Crystal record: ScPtZn (P-62m)

This crystal was built from ScPtGa (P-62m) by replacing Ga by Zn.

Our DFT code relaxed the cell in r2SCAN, with our DFT code's soft PAW datasets, plane waves to 500 eV, Gaussian smearing of 0.1 eV. A copy was also relaxed with the hybrid HSE06 (our DFT code), PBEsol (our DFT code) and the hybrid HISS+SOC (our DFT code).

Computing times, on virtual CPUs of a shared AMD EPYC server
Method | k-points | One run
r2SCAN (our DFT code) | 6×6×10 | 72 s on 1 CPU
r2SCAN (VASP) | 6×6×10 | not given
PBEsol (our DFT code) | 6×6×10 | 53 s on 1 CPU
r2SCAN+SOC (our DFT code) | 6×6×10 | 2.1 min on 8 CPUs
HSE06 (our DFT code) | 6×6×10 | 94 s on 8 CPUs
HISS+SOC (our DFT code) | 6×6×10 | 5.6 min on 16 CPUs
One run is the wall time to compute the 9-atom cell from scratch, at fixed geometry with those k-points, plus any analysis of its bands, orbitals and charges, which differs between methods.

HSE06 tends to make a metal's bands too wide and its moments too large, so a GGA is often nearer to measurement. HISS+SOC tends to make a metal's bands too wide and its moments too large, so a GGA is often nearer to measurement. HISS is a doubly range-separated hybrid on PBE, with exact exchange only at middle range. The density of states is a broadened average over interpolated bands, and can be 20% or more from the value at the Fermi level itself.

Formation energy (eV/atom): r2SCAN gives −0.990, HSE06 gives −1.017, PBEsol gives −0.897
Volume per atom (Å³): r2SCAN gives 17.27, HSE06 gives 17.49, PBEsol gives 16.90, HISS+SOC gives 17.36
Bulk modulus (GPa): PBEsol gives 129
Density of states at E_F (states/eV per atom): r2SCAN gives 0.70, HSE06 gives 0.59, PBEsol gives 0.75, HISS+SOC gives 0.52
Highest phonon at Γ (cm⁻¹): PBEsol gives 231

It has no band gap in r2SCAN. It has none in HSE06 or HISS+SOC either.

A sample of this composition has been made, with a cell that fits Cmcm (Hoffmann et al., 2013).

At 0 K, the machine-learned potential PET-MAD-S 1.6 finds no imaginary vibration in a supercell of 18 atoms.

The crystal is hexagonal (P-62m). Its primitive cell in extended XYZ format, in Å:
9
Lattice="7.0188 0 0 -3.5094 6.0784 0 0 0 3.6428" pbc="T T T"
Sc -2.103 3.642 0
Sc 4.205 0 0
Sc 1.407 2.437 0
Zn -0.914 1.584 1.821
Zn 1.829 0 1.821
Zn 2.595 4.495 1.821
Pt 0 0 0
Pt 3.509 2.026 1.821
Pt 0 4.052 1.821